Relaxed structures from a DFT study of Cr on B's site in BN (F-43m)

They can include metastable forms and reference structures, such as a clean host or a free molecule. Learned potentials proposed many of the starting structures, and made any amorphous part.

A periodic cell (B63CrN64, charge +3, net moment 2 μB), relaxed in HSE06:
128
Lattice="-7.2194 0 7.2194 0 7.2194 7.2194 -7.2194 7.2194 0" pbc="T T T"
B -1.86 1.85 0.019
B -5.367 5.363 0.019
Cr -7.223 7.216 0.015
B -1.816 3.615 1.806
B -3.603 5.403 1.806
B -1.865 0.016 1.856
B -0.024 1.854 1.856
B -7.203 5.359 1.856
B -5.362 7.196 1.856
N -2.713 2.706 2.707
N -4.514 4.507 2.707
N -6.317 6.309 2.713
N -8.129 8.123 2.713
B -1.818 1.81 3.616
B -3.613 3.606 3.605
B -0.01 3.607 3.605
B -5.409 5.403 3.616
B -1.817 5.402 3.592
B -7.223 7.216 3.618
B -3.612 7.211 3.605
B -5.416 9.022 3.616
N -4.514 2.707 4.509
N -6.32 4.509 4.512
N -2.713 4.506 4.509
N -8.125 6.314 4.512
N -4.517 6.312 4.512
N -9.929 8.121 4.512
N -6.322 8.118 4.512
N -8.127 9.923 4.512
B -5.368 0.02 5.357
B -3.603 1.811 5.403
B -7.199 1.851 5.356
B -5.41 3.615 5.403
B -1.817 3.597 5.403
B -7.221 5.413 5.409
B -3.624 5.402 5.403
B -0.027 5.361 5.356
B -9.026 7.218 5.409
B -5.421 7.214 5.409
B -1.859 7.193 5.357
B -7.225 9.019 5.409
B -3.624 9.02 5.405
B -5.419 10.817 5.406
N -6.319 2.707 6.313
N -8.125 4.509 6.317
N -4.517 4.508 6.315
N -9.929 6.314 6.316
N -6.321 6.314 6.318
N -2.719 6.31 6.311
N -11.727 8.123 6.312
N -8.125 8.119 6.318
N -4.518 8.118 6.316
N -9.929 9.924 6.315
N -6.321 9.924 6.317
N -8.128 11.725 6.313
B -5.367 1.851 7.194
B -7.222 3.618 7.213
B -3.614 3.606 7.21
B -9.025 5.414 7.211
B -5.421 5.412 7.212
B -1.861 5.362 7.194
B -10.819 7.218 7.213
B -7.223 7.216 7.21
B -3.628 7.215 7.213
B -9.026 9.02 7.212
B -5.422 9.019 7.211
B -7.225 10.815 7.213
B -3.614 10.826 7.218
N -8.127 2.706 8.121
N -9.93 4.508 8.121
N -6.321 4.508 8.121
N -11.728 6.31 8.122
N -8.126 6.313 8.123
N -4.517 6.314 8.121
N -9.93 8.119 8.121
N -6.321 8.119 8.122
N -2.719 8.123 8.122
N -11.724 9.934 8.122
N -8.125 9.924 8.121
N -4.517 9.925 8.121
N -9.942 11.717 8.122
N -6.32 11.726 8.121
N -13.435 8.203 8.226
N -8.23 13.449 8.226
B -5.417 3.617 9.022
B -7.224 5.412 9.014
B -3.626 5.41 9.023
B -9.026 7.216 9.015
B -5.421 7.217 9.015
B -10.82 9.022 9.023
B -7.223 9.02 9.014
B -3.625 9.029 9.026
B -9.029 10.815 9.022
B -5.411 10.817 9.026
N -8.127 4.506 9.924
N -9.931 6.311 9.924
N -6.321 6.313 9.924
N -11.721 8.118 9.94
N -8.126 8.119 9.924
N -4.515 8.121 9.924
N -13.54 9.934 9.938
N -9.93 9.924 9.925
N -6.319 9.926 9.924
N -11.736 11.728 9.925
N -8.126 11.717 9.938
N -9.945 13.534 9.941
B -5.417 5.41 10.813
B -7.223 7.216 10.809
B -3.615 7.222 10.825
B -9.03 9.022 10.813
B -5.41 9.03 10.812
B -10.833 10.826 10.823
B -7.217 10.826 10.825
B -9.031 12.63 10.836
N -8.131 6.307 11.717
N -9.945 8.117 11.716
N -6.315 8.125 11.717
N -11.736 9.924 11.732
N -8.126 9.934 11.718
N -13.54 11.717 11.718
N -9.93 11.728 11.732
N -11.721 13.534 11.716
B -9.027 10.835 12.625
B -10.823 12.631 12.624
N -8.211 8.186 13.421
N -13.455 13.466 13.421
N -9.939 9.93 13.534
N -11.727 11.721 13.534

A periodic cell (B63CrN64, charge +2, net moment 3 μB), relaxed in DD-RSH-CAM:
128
Lattice="-7.2194 0 7.2194 0 7.2194 7.2194 -7.2194 7.2194 0" pbc="T T T"
Cr -7.215 7.221 0.008
B -3.611 1.81 1.8
B -5.407 3.606 1.799
N -2.703 2.71 2.705
N -4.507 4.513 2.704
N -6.312 6.318 2.705
N -8.118 8.124 2.705
B -3.607 0.003 3.602
B -5.406 1.81 3.598
B -1.805 1.81 3.606
B -7.213 3.611 3.602
B -3.605 3.612 3.603
B -9.022 5.414 3.611
B -5.406 5.413 3.606
B -7.215 7.221 3.607
N -4.507 2.71 4.507
N -6.31 4.515 4.508
N -2.703 4.513 4.507
N -8.117 6.319 4.509
N -4.509 6.317 4.509
N -9.921 8.125 4.509
N -6.314 8.123 4.509
N -8.12 9.927 4.508
B -3.6 1.81 5.403
B -9.022 3.62 5.404
B -5.406 3.617 5.404
B -1.805 3.605 5.404
B -10.815 5.413 5.403
B -7.212 5.417 5.405
B -3.611 5.412 5.403
B -9.019 7.222 5.405
B -5.411 7.22 5.405
B -7.217 9.025 5.405
N -6.311 2.713 6.312
N -8.117 4.516 6.313
N -4.508 4.515 6.311
N -9.92 6.319 6.314
N -6.313 6.319 6.314
N -2.708 6.317 6.311
N -11.722 8.125 6.311
N -8.117 8.123 6.314
N -4.51 8.124 6.314
N -9.922 9.927 6.311
N -6.313 9.927 6.313
N -8.119 11.729 6.311
B -5.367 1.849 7.214
B -7.214 3.618 7.21
B -3.605 3.611 7.211
B -9.019 5.417 7.211
B -5.411 5.416 7.208
B -1.844 5.373 7.214
B -10.817 7.222 7.21
B -7.215 7.221 7.208
B -3.613 7.22 7.21
B -9.019 9.026 7.209
B -5.412 9.025 7.211
B -7.216 10.824 7.21
N -8.118 2.713 8.118
N -9.922 4.514 8.121
N -6.313 4.515 8.118
N -11.722 6.318 8.118
N -8.118 6.319 8.119
N -4.51 6.319 8.118
N -9.921 8.123 8.118
N -6.313 8.123 8.119
N -2.708 8.125 8.118
N -11.708 9.947 8.118
N -8.117 9.927 8.118
N -4.508 9.928 8.12
N -9.941 11.715 8.118
N -6.312 11.729 8.118
N -13.415 8.239 8.229
N -8.235 13.422 8.23
B -9.023 3.616 9.019
B -5.407 3.621 9.019
B -10.819 5.413 9.019
B -7.217 5.417 9.015
B -3.615 5.413 9.02
B -9.019 7.221 9.015
B -5.411 7.222 9.015
B -10.815 9.029 9.02
B -7.213 9.025 9.015
B -9.023 10.821 9.019
B -7.213 1.853 9.062
B -12.584 7.223 9.06
B -1.846 7.219 9.061
B -7.217 12.59 9.062
N -8.12 4.513 9.923
N -9.923 6.317 9.923
N -6.313 6.318 9.923
N -11.709 8.123 9.94
N -8.117 8.124 9.923
N -4.508 8.126 9.923
N -13.531 9.947 9.941
N -9.921 9.928 9.923
N -6.31 9.928 9.923
N -11.728 11.734 9.922
N -8.118 11.715 9.941
N -9.94 13.538 9.94
B -7.217 3.612 10.822
B -9.023 5.413 10.817
B -5.407 5.414 10.813
B -10.824 7.22 10.821
B -7.215 7.221 10.816
B -12.627 9.028 10.83
B -9.023 9.028 10.813
B -10.825 10.831 10.821
N -8.119 6.317 11.723
N -9.94 8.124 11.711
N -6.311 8.125 11.723
N -11.728 9.928 11.728
N -8.119 9.946 11.71
N -13.531 11.716 11.711
N -9.92 11.734 11.728
N -11.709 13.537 11.711
B -7.213 5.375 12.586
B -9.061 7.223 12.587
B -5.369 7.219 12.586
B -10.834 9.028 12.622
B -7.217 9.067 12.586
B -12.627 10.822 12.623
N -8.229 8.234 13.419
N -13.421 13.428 13.418
N -9.94 9.945 13.533
N -11.709 11.716 13.533
B -9.064 9.069 14.426
B -10.825 10.831 14.43
B -12.586 12.593 14.426

A periodic cell (B63CrN64, charge +1, net moment 2 μB), relaxed in DD-RSH-CAM:
128
Lattice="-7.2194 0 7.2194 0 7.2194 7.2194 -7.2194 7.2194 0" pbc="T T T"
B -3.61 3.609 0.001
Cr -7.219 7.219 0.015
B -3.616 1.809 1.81
B -5.41 3.603 1.81
B -1.81 3.616 1.811
B -3.603 5.409 1.811
N -2.708 2.707 2.707
N -4.511 4.511 2.707
N -6.317 6.316 2.71
N -8.122 8.121 2.71
B -3.61 0.001 3.611
B -5.41 1.809 3.604
B -1.81 1.81 3.617
B -7.218 3.609 3.611
B -3.61 3.609 3.611
B -0.001 3.61 3.611
B -9.027 5.411 3.621
B -5.409 5.409 3.617
B -1.809 5.409 3.604
B -7.219 7.219 3.619
B -3.609 7.217 3.611
B -5.412 9.026 3.621
N -4.511 2.708 4.51
N -6.316 4.512 4.511
N -2.708 4.511 4.51
N -8.122 6.316 4.512
N -4.512 6.316 4.511
N -9.926 8.122 4.511
N -6.316 8.122 4.512
N -8.122 9.926 4.511
B -3.603 1.809 5.41
B -9.026 3.618 5.413
B -5.409 3.615 5.41
B -1.809 3.603 5.41
B -10.82 5.412 5.413
B -7.218 5.416 5.417
B -3.616 5.409 5.41
B -9.023 7.22 5.417
B -5.416 7.217 5.417
B -7.221 9.022 5.417
B -3.619 9.026 5.413
B -5.412 10.819 5.413
N -6.316 2.711 6.315
N -8.122 4.513 6.315
N -4.512 4.512 6.315
N -9.925 6.316 6.315
N -6.317 6.316 6.316
N -2.712 6.316 6.315
N -11.727 8.122 6.315
N -8.122 8.121 6.316
N -4.513 8.121 6.315
N -9.926 9.926 6.315
N -6.316 9.925 6.315
N -8.122 11.727 6.315
B -5.371 1.848 7.219
B -7.219 3.618 7.22
B -3.61 3.609 7.218
B -9.022 5.416 7.222
B -5.416 5.416 7.219
B -1.848 5.37 7.219
B -10.82 7.219 7.22
B -7.219 7.219 7.22
B -3.619 7.219 7.22
B -9.022 9.022 7.219
B -5.416 9.022 7.222
B -7.22 10.819 7.22
N -8.122 2.711 8.121
N -9.926 4.512 8.121
N -6.316 4.513 8.121
N -11.727 6.316 8.12
N -8.121 6.317 8.12
N -4.513 6.316 8.121
N -9.925 8.122 8.121
N -6.317 8.121 8.12
N -2.712 8.122 8.121
N -11.714 9.944 8.123
N -8.122 9.925 8.121
N -4.512 9.926 8.121
N -9.944 11.713 8.123
N -6.317 11.726 8.12
N -13.42 8.237 8.234
N -8.238 13.42 8.234
B -5.412 3.62 9.028
B -7.221 5.416 9.023
B -3.62 5.412 9.028
B -9.022 7.218 9.023
B -5.416 7.22 9.023
B -10.818 9.026 9.028
B -7.218 9.022 9.023
B -9.027 10.818 9.028
B -12.588 7.22 9.069
B -1.85 7.218 9.069
B -14.437 9.069 9.069
B -7.221 12.588 9.069
N -8.122 4.512 9.925
N -9.926 6.316 9.925
N -6.316 6.316 9.924
N -11.713 8.122 9.943
N -8.122 8.122 9.924
N -4.512 8.122 9.925
N -13.536 9.944 9.943
N -9.926 9.926 9.926
N -6.316 9.926 9.925
N -11.732 11.731 9.926
N -8.122 11.713 9.943
N -9.944 13.535 9.943
B -5.412 5.412 10.82
B -7.219 7.219 10.821
B -9.026 9.026 10.82
B -10.829 10.828 10.831
N -8.122 6.315 11.725
N -9.943 8.122 11.714
N -6.316 8.122 11.725
N -11.731 9.926 11.731
N -8.123 9.942 11.714
N -13.535 11.715 11.714
N -9.927 11.731 11.731
N -11.715 13.534 11.714
B -9.065 7.22 12.592
B -5.374 7.217 12.592
B -7.222 9.064 12.592
B -14.436 12.592 12.592
N -8.23 8.229 13.424
N -13.427 13.427 13.424
N -9.943 9.943 13.535
N -11.715 11.714 13.535
B -9.067 9.067 14.435
B -12.591 12.59 14.435

A periodic cell (B63CrN64, net moment 3 μB), relaxed in DD-RSH-CAM:
128
Lattice="-7.2194 0 7.2194 0 7.2194 7.2194 -7.2194 7.2194 0" pbc="T T T"
B -3.615 1.805 1.811
B -5.413 3.603 1.811
B -1.806 3.615 1.811
B -3.604 5.413 1.811
N -2.708 2.708 2.71
N -4.511 4.511 2.71
N -6.318 6.317 2.706
N -8.12 8.12 2.706
B -5.415 1.803 3.618
B -3.61 3.609 3.614
B -9.026 5.412 3.614
B -5.415 5.414 3.612
B -1.804 5.415 3.619
B -7.219 7.219 3.61
B -3.614 7.223 3.608
B -9.024 9.023 3.612
B -5.413 9.025 3.614
B -7.215 10.824 3.608
N -4.513 2.706 4.516
N -6.317 4.513 4.511
N -2.707 4.512 4.516
N -8.122 6.316 4.511
N -4.514 6.317 4.511
N -9.925 8.121 4.512
N -6.317 8.121 4.511
N -8.122 9.924 4.511
B -9.034 3.622 5.413
B -5.415 3.613 5.416
B -10.816 5.404 5.413
B -7.219 5.415 5.416
B -3.612 5.415 5.416
B -9.023 7.218 5.416
B -5.416 7.219 5.416
B -10.826 9.022 5.416
B -7.219 9.022 5.416
B -3.622 9.033 5.413
B -9.023 10.825 5.416
B -5.405 10.815 5.413
N -6.323 2.713 6.319
N -8.123 4.516 6.316
N -4.513 4.513 6.316
N -9.923 6.315 6.317
N -6.318 6.318 6.317
N -2.712 6.323 6.319
N -11.726 8.115 6.319
N -8.121 8.12 6.317
N -4.516 8.123 6.316
N -9.925 9.924 6.316
N -6.315 9.922 6.316
N -8.115 11.724 6.319
B -7.224 3.616 7.224
B -9.024 5.414 7.224
B -5.416 5.416 7.221
B -10.824 7.214 7.224
B -7.219 7.219 7.222
B -3.615 7.223 7.224
B -9.023 9.022 7.221
B -5.414 9.024 7.224
B -12.604 9.055 7.238
B -10.829 10.828 7.221
B -7.215 10.822 7.224
B -3.61 10.828 7.218
B -9.054 12.602 7.238
N -8.126 2.718 8.122
N -9.926 4.513 8.126
N -6.318 4.516 8.123
N -11.722 6.312 8.122
N -8.121 6.317 8.123
N -4.515 6.317 8.123
N -9.923 8.12 8.123
N -6.318 8.12 8.123
N -2.717 8.126 8.122
N -11.712 9.945 8.121
N -8.121 9.922 8.123
N -4.513 9.925 8.126
N -9.945 11.712 8.121
N -6.312 11.72 8.122
N -13.424 8.235 8.235
N -8.234 13.422 8.235
B -5.413 3.616 9.027
B -7.221 5.415 9.029
B -3.616 5.412 9.027
B -12.605 7.233 9.05
B -9.023 7.217 9.029
B -5.416 7.22 9.029
B -10.822 9.025 9.027
B -7.218 9.022 9.029
B -14.425 9.053 9.05
B -9.026 10.821 9.027
B -9.052 14.425 9.05
B -7.233 12.603 9.05
N -8.122 4.515 9.932
N -9.924 6.316 9.932
N -6.317 6.316 9.928
N -11.715 8.121 9.94
N -8.121 8.121 9.928
N -4.515 8.121 9.931
N -13.537 9.943 9.941
N -9.928 9.927 9.922
N -6.316 9.923 9.932
N -11.731 11.73 9.922
N -8.122 11.714 9.941
N -9.943 13.536 9.94
B -7.219 7.219 10.836
B -9.03 9.03 10.82
B -10.829 10.829 10.827
B -7.224 10.833 10.827
B -12.628 12.627 10.82
B -10.824 14.434 10.827
N -8.114 6.324 11.744
N -9.956 8.128 11.704
N -6.324 8.114 11.744
N -11.733 9.925 11.726
N -8.128 9.957 11.703
N -13.53 11.7 11.703
N -9.925 11.732 11.726
N -11.702 13.529 11.704
B -9.073 7.256 12.605
B -7.256 9.074 12.605
B -14.401 12.583 12.605
B -12.585 14.401 12.605
N -8.306 8.308 13.408
N -13.352 13.349 13.408
N -9.962 9.962 13.536
N -11.695 11.695 13.536
Cr -7.219 7.219 14.355
B -9.077 9.077 14.423
B -12.581 12.579 14.423

A periodic cell (B63CrN64, charge -1, net moment 4 μB), relaxed in DD-RSH-CAM:
128
Lattice="-7.2194 0 7.2194 0 7.2194 7.2194 -7.2194 7.2194 0" pbc="T T T"
N -2.707 2.707 2.707
N -4.513 4.512 2.706
N -6.317 6.318 2.718
N -8.121 8.12 2.719
B -3.61 3.609 3.611
B -5.415 5.416 3.614
B -7.219 7.218 3.613
B -9.023 9.022 3.614
N -4.513 2.705 4.513
N -6.316 4.512 4.514
N -2.706 4.513 4.513
N -8.124 6.315 4.515
N -4.511 6.317 4.514
N -9.928 8.121 4.514
N -6.315 8.123 4.515
N -8.122 9.925 4.514
B -5.416 3.609 5.42
B -7.22 5.413 5.417
B -3.605 5.418 5.42
B -9.027 7.218 5.417
B -5.412 7.22 5.417
B -10.833 9.02 5.42
B -7.219 9.024 5.417
B -9.022 10.829 5.419
N -6.32 2.711 6.32
N -8.123 4.514 6.315
N -4.51 4.513 6.318
N -9.927 6.315 6.316
N -6.316 6.317 6.318
N -2.702 6.322 6.322
N -11.736 8.116 6.321
N -8.122 8.12 6.318
N -4.512 8.122 6.316
N -9.928 9.925 6.318
N -6.316 9.924 6.315
N -8.118 11.727 6.32
B -7.22 3.608 7.222
B -9.026 5.413 7.22
B -5.413 5.414 7.222
B -10.836 7.218 7.222
B -7.219 7.219 7.221
B -3.603 7.22 7.221
B -9.026 9.024 7.222
B -5.412 9.024 7.22
B -10.829 10.828 7.229
B -7.218 10.83 7.222
B -12.614 9.05 7.26
B -9.043 12.607 7.26
N -8.12 2.715 8.118
N -9.928 4.513 8.12
N -6.315 4.514 8.122
N -11.732 6.32 8.117
N -8.122 6.317 8.12
N -4.511 6.316 8.122
N -9.927 8.122 8.122
N -6.317 8.12 8.12
N -2.707 8.117 8.117
N -8.123 9.923 8.122
N -4.511 9.925 8.12
N -11.708 9.951 8.125
N -9.95 11.706 8.125
N -6.318 11.723 8.118
N -13.399 8.275 8.295
N -8.258 13.382 8.295
B -9.023 3.61 9.021
B -10.832 5.417 9.021
B -7.22 5.413 9.025
B -9.026 7.219 9.026
B -5.412 7.218 9.025
B -10.825 9.027 9.033
B -7.219 9.024 9.025
B -3.606 9.021 9.021
B -12.632 10.834 9.034
B -9.027 10.823 9.034
B -5.416 10.827 9.022
B -10.833 12.63 9.033
B -12.615 7.25 9.055
B -14.413 9.051 9.056
B -7.245 12.606 9.057
B -9.043 14.407 9.055
N -8.124 4.513 9.924
N -9.928 6.317 9.924
N -6.315 6.315 9.921
N -8.123 8.123 9.922
N -4.51 8.121 9.923
N -9.928 9.927 9.924
N -6.316 9.924 9.925
N -11.73 11.73 9.924
N -11.706 8.121 9.953
N -13.539 9.955 9.956
N -8.12 11.702 9.955
N -9.952 13.536 9.953
B -9.023 5.417 10.829
B -10.83 7.227 10.829
B -7.219 7.219 10.828
B -12.629 9.03 10.836
B -9.03 9.031 10.822
B -5.416 9.02 10.828
B -14.432 10.828 10.829
B -10.829 10.828 10.83
B -7.226 10.83 10.829
B -12.628 12.626 10.822
B -9.029 12.627 10.836
B -10.827 14.43 10.829
N -8.12 6.32 11.721
N -9.956 8.124 11.699
N -6.319 8.118 11.721
N -11.731 9.926 11.729
N -8.122 9.959 11.697
N -13.536 11.697 11.697
N -9.927 11.731 11.729
N -11.702 13.533 11.699
B -9.048 7.26 12.6
B -10.834 9.031 12.63
B -7.256 9.055 12.599
B -12.627 10.822 12.629
B -9.031 10.835 12.629
B -14.402 12.602 12.599
B -10.824 12.626 12.63
B -12.61 14.397 12.6
N -8.288 8.303 13.353
N -13.371 13.354 13.353
N -9.955 9.956 13.534
N -11.702 11.701 13.534
Cr -7.22 7.218 14.429
B -9.044 9.05 14.401
B -10.829 10.828 14.429
B -12.614 12.607 14.401

A periodic cell (B63CrN64, charge -2, net moment 5 μB), relaxed in DD-RSH-CAM:
128
Lattice="-7.2194 0 7.2194 0 7.2194 7.2194 -7.2194 7.2194 0" pbc="T T T"
N -2.706 2.705 2.704
N -4.514 4.513 2.705
N -6.321 6.32 2.714
N -8.118 8.117 2.714
B -3.609 3.609 3.61
B -5.421 5.421 3.608
B -7.219 7.219 3.606
B -9.017 9.017 3.608
N -4.513 2.706 4.511
N -6.316 4.513 4.511
N -2.706 4.513 4.512
N -8.123 6.315 4.514
N -4.513 6.316 4.512
N -9.926 8.121 4.511
N -6.315 8.123 4.514
N -8.122 9.925 4.512
B -5.421 3.607 5.421
B -7.22 5.412 5.413
B -3.607 5.42 5.422
B -9.026 7.218 5.413
B -5.412 7.22 5.413
B -10.831 9.018 5.421
B -7.218 9.026 5.413
B -9.018 10.831 5.422
N -6.32 2.715 6.319
N -8.123 4.515 6.314
N -4.513 4.512 6.316
N -9.923 6.315 6.314
N -6.317 6.317 6.317
N -2.715 6.32 6.319
N -11.723 8.118 6.319
N -8.121 8.121 6.317
N -4.515 8.123 6.314
N -9.926 9.925 6.316
N -6.315 9.923 6.314
N -8.119 11.723 6.319
B -7.219 3.604 7.22
B -9.026 5.412 7.219
B -5.412 5.412 7.222
B -10.833 7.219 7.22
B -7.219 7.219 7.22
B -3.605 7.218 7.221
Cr 0 7.219 7.218
B -9.026 9.026 7.222
B -5.412 9.025 7.219
B -10.829 10.829 7.231
B -7.22 10.833 7.22
B -12.619 9.039 7.256
B -9.039 12.618 7.256
N -8.117 2.715 8.117
N -9.926 4.512 8.121
N -6.315 4.514 8.122
N -11.724 6.321 8.117
N -8.121 6.317 8.12
N -4.515 6.315 8.123
N -9.924 8.123 8.122
N -6.318 8.121 8.12
N -2.715 8.117 8.117
N -8.123 9.923 8.123
N -4.513 9.925 8.12
N -11.7 9.957 8.122
N -9.957 11.7 8.122
N -6.321 11.723 8.117
N -13.357 8.301 8.301
N -8.301 13.356 8.301
B -9.018 3.607 9.019
B -10.831 5.42 9.019
B -7.218 5.412 9.027
B -9.027 7.22 9.027
B -5.412 7.218 9.028
B -12.62 7.255 9.039
B -14.402 9.037 9.039
B -10.826 9.03 9.032
B -7.221 9.026 9.028
B -3.607 9.017 9.018
B -12.627 10.831 9.032
B -9.031 10.826 9.032
B -5.421 10.831 9.018
B -10.831 12.627 9.032
B -7.256 12.62 9.038
B -9.038 14.402 9.039
N -8.122 4.512 9.925
N -9.926 6.316 9.925
N -6.315 6.315 9.923
N -8.124 8.123 9.923
N -4.513 8.121 9.925
N -9.927 9.926 9.927
N -6.317 9.926 9.924
N -11.731 11.73 9.927
N -11.7 8.122 9.957
N -13.535 9.957 9.957
N -8.122 11.7 9.957
N -9.958 13.535 9.957
B -9.018 5.42 10.832
B -10.83 7.23 10.83
B -7.219 7.219 10.835
B -12.628 9.03 10.833
B -9.03 9.03 10.829
B -5.421 9.018 10.832
B -14.427 10.828 10.83
B -10.829 10.829 10.831
B -7.231 10.829 10.83
B -12.627 12.627 10.828
B -9.031 12.626 10.832
B -10.829 14.427 10.83
N -8.119 6.319 11.721
N -9.958 8.121 11.7
N -6.32 8.118 11.722
N -11.731 9.927 11.73
N -8.122 9.957 11.7
N -13.536 11.7 11.7
N -9.927 11.73 11.731
N -11.701 13.535 11.7
B -9.038 7.255 12.62
B -10.831 9.03 12.629
B -7.256 9.037 12.621
B -12.627 10.827 12.629
B -9.031 10.83 12.629
B -14.402 12.619 12.621
B -10.827 12.627 12.629
B -12.62 14.401 12.621
N -8.301 8.301 13.356
N -13.356 13.355 13.356
N -9.958 9.957 13.535
N -11.7 11.7 13.535
B -9.036 9.037 14.403
B -10.829 10.829 14.427
B -12.621 12.621 14.403

A periodic cell (B63CrN64, charge +3, net moment 2 μB), relaxed in DD-RSH-CAM:
128
Lattice="-7.2194 0 7.2194 0 7.2194 7.2194 -7.2194 7.2194 0" pbc="T T T"
B -1.861 1.851 0.019
B -5.366 5.362 0.019
Cr -7.223 7.216 0.014
B -1.816 3.615 1.807
B -3.602 5.403 1.807
B -1.866 0.017 1.857
B -0.025 1.855 1.857
B -7.202 5.358 1.857
B -5.361 7.195 1.857
N -2.713 2.706 2.707
N -4.514 4.507 2.708
N -6.317 6.309 2.714
N -8.129 8.123 2.714
B -1.818 1.811 3.616
B -3.613 3.606 3.606
B -0.009 3.607 3.605
B -5.409 5.402 3.616
B -1.817 5.402 3.593
B -7.223 7.216 3.618
B -3.612 7.211 3.605
B -5.416 9.022 3.616
N -4.514 2.707 4.509
N -6.32 4.509 4.512
N -2.713 4.506 4.509
N -8.125 6.314 4.512
N -4.518 6.312 4.512
N -9.929 8.121 4.512
N -6.321 8.118 4.512
N -8.127 9.923 4.512
B -5.367 0.02 5.356
B -3.603 1.811 5.403
B -7.199 1.851 5.356
B -5.41 3.616 5.403
B -1.818 3.597 5.403
B -7.221 5.413 5.409
B -3.625 5.402 5.403
B -0.028 5.361 5.356
B -9.026 7.218 5.408
B -5.421 7.214 5.408
B -1.86 7.193 5.356
B -7.225 9.019 5.409
B -3.624 9.02 5.405
B -5.419 10.817 5.406
N -6.319 2.708 6.312
N -8.125 4.509 6.317
N -4.518 4.508 6.315
N -9.928 6.314 6.317
N -6.321 6.314 6.318
N -2.72 6.309 6.311
N -11.726 8.123 6.311
N -8.125 8.119 6.318
N -4.518 8.118 6.317
N -9.929 9.924 6.315
N -6.321 9.924 6.317
N -8.128 11.725 6.312
B -5.366 1.851 7.193
B -7.222 3.618 7.213
B -3.614 3.606 7.21
B -9.024 5.413 7.211
B -5.421 5.412 7.212
B -1.861 5.362 7.193
B -10.818 7.218 7.213
B -7.223 7.216 7.209
B -3.628 7.215 7.213
B -9.025 9.02 7.212
B -5.422 9.019 7.211
B -7.225 10.815 7.213
B -3.614 10.826 7.217
N -8.127 2.706 8.121
N -9.93 4.508 8.122
N -6.321 4.508 8.121
N -11.727 6.309 8.122
N -8.126 6.313 8.123
N -4.517 6.314 8.121
N -9.929 8.119 8.121
N -6.321 8.119 8.123
N -2.719 8.123 8.123
N -11.724 9.934 8.122
N -8.125 9.924 8.121
N -4.516 9.925 8.122
N -9.942 11.718 8.122
N -6.319 11.726 8.121
N -13.437 8.199 8.223
N -8.229 13.452 8.223
B -5.417 3.617 9.021
B -7.224 5.412 9.014
B -3.626 5.411 9.022
B -9.025 7.216 9.014
B -5.421 7.217 9.014
B -10.82 9.022 9.023
B -7.223 9.02 9.014
B -3.625 9.029 9.026
B -9.029 10.816 9.021
B -5.411 10.817 9.026
N -8.127 4.506 9.924
N -9.931 6.311 9.924
N -6.321 6.313 9.924
N -11.721 8.117 9.94
N -8.126 8.119 9.924
N -4.516 8.121 9.925
N -13.54 9.934 9.937
N -9.93 9.924 9.925
N -6.32 9.926 9.924
N -11.736 11.728 9.925
N -8.126 11.718 9.937
N -9.945 13.534 9.94
B -5.417 5.41 10.812
B -7.223 7.216 10.809
B -3.615 7.221 10.825
B -9.03 9.022 10.813
B -5.41 9.03 10.812
B -10.833 10.826 10.823
B -7.218 10.826 10.825
B -9.031 12.63 10.835
N -8.131 6.307 11.717
N -9.944 8.117 11.716
N -6.316 8.125 11.717
N -11.736 9.924 11.732
N -8.126 9.934 11.718
N -13.54 11.718 11.718
N -9.93 11.728 11.732
N -11.721 13.534 11.716
B -9.028 10.835 12.626
B -10.822 12.631 12.625
N -8.211 8.184 13.425
N -13.455 13.468 13.425
N -9.939 9.931 13.535
N -11.727 11.721 13.535
